Hexagonal LaCmBr3Cl3 from first principles

LaCmBr3Cl3 was modelled from CmCl3 (P63/m) by replacing 50% of the Cm by La in an ordered pattern, then making a 1 + 1 superlattice of Cl and Br (0001) planes.

We optimised the atoms and lattice with plane-wave PBEsol in VASP, keeping the symmetry. We then ran the hybrid HSE06 (VASP) on the result.

Computing times, on virtual CPUs of a shared AMD EPYC server
Method | k-points | One run
PBEsol (VASP) | 5×4×4 | 2.4 min on 4 CPUs
r2SCAN (VASP) | 5×4×4 | 9.1 min on 2 CPUs
MVS (VASP) | 5×4×4 | 29 min on 1 CPU
PBE0-1/3 (VASP) | 3×2×2 | 4 min on 8 CPUs
HSE06 (VASP) | 3×2×2 | 3.7 min on 8 CPUs
HSE06+BSE (VASP) | 5×4×4 | 21 min on 16 CPUs
One run is the wall time to compute the 8-atom cell from scratch, at fixed geometry with those k-points, plus any analysis of its bands, orbitals and charges, which differs between methods. The time of a method with +BSE in its name includes its semilocal bands and screening, but not the run whose gap it borrows.

The formation energy's elemental references include the Br2 molecule and fcc Cm. Spin-orbit coupling is strong in a 5f shell, and a method leaves it out unless its name or settings say otherwise. Spin-orbit coupling splits 5f bands by about 1 eV, so the gaps, masses and densities of states of a method without it are rough. PBEsol: Without a Hubbard U, the 5f levels lie too near the Fermi level, and PBEsol's volumes for magnetic 5f compounds are typically 4 to 5% below the measured ones. HSE06: A partly filled 5f shell can settle in one of several states, which need not be the lowest, nor the same in every cell. The spins were started parallel, and another order may lie lower.

Property | PBEsol | HSE06
Band gap (eV) | 2.54 | 4.98
Formation energy (eV/atom) | −2.221 | n/a
Spin moment per atom (μB) | 0.87 | 0.88
Volume per atom (Å³) | 26.91 | n/a

In PBEsol the valence edge is mainly Br p and Cm f; the conduction edge is mainly Cm f. PBE0-1/3 typically makes a semiconductor's gap 1.1 eV too wide. The hybrid PBE0-1/3 in the program VASP disagrees on the band gap, giving 6.29 eV.

data_LaCmBr3Cl3
_symmetry_space_group_name_H-M 'P-6'
_symmetry_Int_Tables_number 174
_cell_length_a 7.609
_cell_length_b 7.609
_cell_length_c 4.293
_cell_angle_alpha 90
_cell_angle_beta 90
_cell_angle_gamma 120
loop_
_atom_site_label
_atom_site_fract_x
_atom_site_fract_y
_atom_site_fract_z
Br1 0.0909 0.371 0.5
Cl1 0.4045 0.3228 0
La1 0.6667 0.3333 0.5
Cm1 0.3333 0.6667 0